Relaxed structures: Cd3ZnTe4

In Cd3ZnTe4, every Zn atom was replaced by Be, Mn or Hg. Each began in the structure of Cd3ZnTe4, and the atoms and the lattice relaxed within its symmetry.

Cd3ZnTe4 (R3m), relaxed in HSE06 (VASP):
{"group": "R3m", "cell": {"a": 4.565, "c": 44.919}, "sites": [["Cd", "3a", 0, 0, 0.5019], ["Cd", "3a", 0, 0, 0.7498], ["Cd", "3a", 0, 0, 0.9975], ["Te", "3a", 0, 0, 0.1909], ["Te", "3a", 0, 0, 0.4388], ["Te", "3a", 0, 0, 0.6866], ["Te", "3a", 0, 0, 0.9342], ["Zn", "3a", 0, 0, 0.2502]]}

Cd3ZnTe4 (R3m), relaxed in PBEsol (VASP):
{"group": "R3m", "cell": {"a": 4.516, "c": 44.419}, "sites": [["Cd", "3a", 0, 0, 0.0027], ["Cd", "3a", 0, 0, 0.2503], ["Cd", "3a", 0, 0, 0.498], ["Te", "3a", 0, 0, 0.066], ["Te", "3a", 0, 0, 0.3134], ["Te", "3a", 0, 0, 0.5611], ["Te", "3a", 0, 0, 0.8089], ["Zn", "3a", 0, 0, 0.7496]]}

Cd3ZnTe4 (R3m), relaxed in AM05 (SIESTA):
{"group": "R3m", "cell": {"a": 4.548, "c": 44.713}, "sites": [["Cd", "3a", 0, 0, 0.0025], ["Cd", "3a", 0, 0, 0.2503], ["Cd", "3a", 0, 0, 0.4983], ["Te", "3a", 0, 0, 0.0657], ["Te", "3a", 0, 0, 0.3133], ["Te", "3a", 0, 0, 0.5613], ["Te", "3a", 0, 0, 0.8092], ["Zn", "3a", 0, 0, 0.7495]]}

Cd3BeTe4 (R3m), relaxed in HSE06 (VASP):
{"group": "R3m", "cell": {"a": 4.473, "c": 44.428}, "sites": [["Be", "3a", 0, 0, 0.7507], ["Cd", "3a", 0, 0, 0.0052], ["Cd", "3a", 0, 0, 0.2506], ["Cd", "3a", 0, 0, 0.4961], ["Te", "3a", 0, 0, 0.0689], ["Te", "3a", 0, 0, 0.3139], ["Te", "3a", 0, 0, 0.5594], ["Te", "3a", 0, 0, 0.8052]]}

Cd3BeTe4 (R3m), relaxed in PBEsol (VASP):
{"group": "R3m", "cell": {"a": 4.432, "c": 43.997}, "sites": [["Be", "3a", 0, 0, 0.7503], ["Cd", "3a", 0, 0, 0.0053], ["Cd", "3a", 0, 0, 0.2506], ["Cd", "3a", 0, 0, 0.4962], ["Te", "3a", 0, 0, 0.0689], ["Te", "3a", 0, 0, 0.314], ["Te", "3a", 0, 0, 0.5595], ["Te", "3a", 0, 0, 0.8052]]}

Cd3MnTe4 (R3m), spin-polarized, relaxed in PBEsol (VASP):
{"group": "R3m", "cell": {"a": 4.561, "c": 44.299}, "sites": [["Cd", "3a", 0, 0, 0.0021], ["Cd", "3a", 0, 0, 0.2502], ["Cd", "3a", 0, 0, 0.4984], ["Mn", "3a", 0, 0, 0.7489], ["Te", "3a", 0, 0, 0.0657], ["Te", "3a", 0, 0, 0.3136], ["Te", "3a", 0, 0, 0.5617], ["Te", "3a", 0, 0, 0.8095]]}

Cd3MnTe4 (R3m), spin-polarized, relaxed in r2SCAN (VASP):
{"group": "R3m", "cell": {"a": 4.612, "c": 44.962}, "sites": [["Cd", "3a", 0, 0, 0.0015], ["Cd", "3a", 0, 0, 0.2501], ["Cd", "3a", 0, 0, 0.4988], ["Mn", "3a", 0, 0, 0.7493], ["Te", "3a", 0, 0, 0.0648], ["Te", "3a", 0, 0, 0.3132], ["Te", "3a", 0, 0, 0.5619], ["Te", "3a", 0, 0, 0.8103]]}

Cd3MnTe4 (R3m), spin-polarized, relaxed in AM05 (SIESTA):
{"group": "R3m", "cell": {"a": 4.585, "c": 44.525}, "sites": [["Cd", "3a", 0, 0, 0.0021], ["Cd", "3a", 0, 0, 0.2502], ["Cd", "3a", 0, 0, 0.4984], ["Mn", "3a", 0, 0, 0.7488], ["Te", "3a", 0, 0, 0.0657], ["Te", "3a", 0, 0, 0.3136], ["Te", "3a", 0, 0, 0.5617], ["Te", "3a", 0, 0, 0.8095]]}
